Monoclinic Ba3SrMn2O6 from first principles

The starting structure is that of Ba2MnO3 (Cc), with the Ba on one of its sites replaced by Sr.

VASP relaxed the atoms and the lattice in PBE+U, with PBE PAW potentials (O, Mn_pv, Sr_sv, Ba_sv_GW), a 520 eV cutoff, Gaussian smearing of 0.05 eV, U = 3.9 eV on Mn d and 4×4×2 k-points along the computed cell's own vectors. r2SCAN was run once at that geometry, with no U, from the same starting spins. The spins are collinear and spin–orbit coupling is left out, so no moment has an orbital part. An atom's moment is the part within a sphere round it, so the atoms' moments needn't add up to the cell's. In a test, such moments on V to Ni lay typically 0.2 to 0.4 μB from measured ordered moments. In a test, a search of spin orders like the one below ended with antiparallel spins for three in four known antiferromagnets, and with parallel ones for seven in eight ferromagnets.

Computing times, on virtual CPUs of a shared Intel Xeon server
Method | k-points | Work | Runs | Total CPU time
PBE+U (VASP) | 4×4×2 | 1 cell of 24 atoms, relaxed | 7 | 5.5 h
r2SCAN (VASP) | 4×4×2 | 1 cell of 24 atoms, fixed geometry | 1 | 78 min
A total includes any relaxation, mostly from another method's geometry, and further runs for band edges, spin states, other properties or references, whose cells and meshes can differ.

The PBE+U formation energy is against the pure elements, each relaxed by the same method but with no U on Mn. It includes the fitted corrections of Wang et al. (2021) that the Materials Project uses: −0.687 eV for each O and −1.668 eV for each Mn. In a test on known compounds, such values lay typically 0.05 eV per atom from measured enthalpies, and over 0.18 in one case of ten. It doesn't show whether the crystal is stable against other compounds.

Net spin moment of the 24-atom cell: PBE+U gives 0.00 μB, r2SCAN gives 0.00 μB
Formation energy: PBE+U gives −2.626 eV/atom
Volume: PBE+U gives 17.94 Å³ per atom

In PBE+U the state given has antiparallel spins that cancel, and a gap at the computed k-points. Its spins started with sizes of 5 μB on Mn. The crystal was first relaxed from a start with parallel spins, and two other patterns of signs were then tried at that geometry. The lower lay 55 meV per atom of Mn below the first state, so it was relaxed in its turn and is the one given. The first had parallel spins, with a net moment of 20.00 μB for this cell. An order that wasn't tried may lie lower. The relaxation kept the symmetry of the atoms and their starting spins. Any distortions of under 0.02 Å were then averaged out.

The crystal is monoclinic, Cc (No. 9), with a = 5.949 Å, b = 11.511 Å, c = 12.610 Å, β = 94.1°. These and the sites are of the conventional cell, and the computed one has 24 atoms.

Element | Site | Position | Spin moment in PBE+U (μB) | Spin moment in r2SCAN (μB)
O | 4a | 0.4495, 0.0982, 0.1282 | −0.03 | −0.06
O | 4a | 0.3896, 0.3288, 0.4694 | 0.02 | 0.04
O | 4a | 0.2420, 0.6117, 0.3458 | 0.00 | 0.00
O | 4a | 0.0213, 0.1079, 0.5603 | 0.03 | 0.06
O | 4a | 0.2491, 0.0187, 0.8537 | 0.00 | −0.01
O | 4a | 0.0666, 0.3235, 0.2298 | −0.02 | −0.04
Mn | 4a | 0.4588, 0.4995, 0.4310 | 4.44 | 4.26
Mn | 4a | 0.0212, 0.4960, 0.2641 | −4.44 | −4.26
Sr | 4a | 0.4783, 0.2045, 0.9505 | 0.00 | 0.00
Ba | 4a | 0.0102, 0.2069, 0.7478 | 0.00 | 0.00
Ba | 4a | 0.4719, 0.1072, 0.5222 | 0.00 | 0.00
Ba | 4a | 0.0062, 0.1060, 0.1709 | 0.00 | 0.00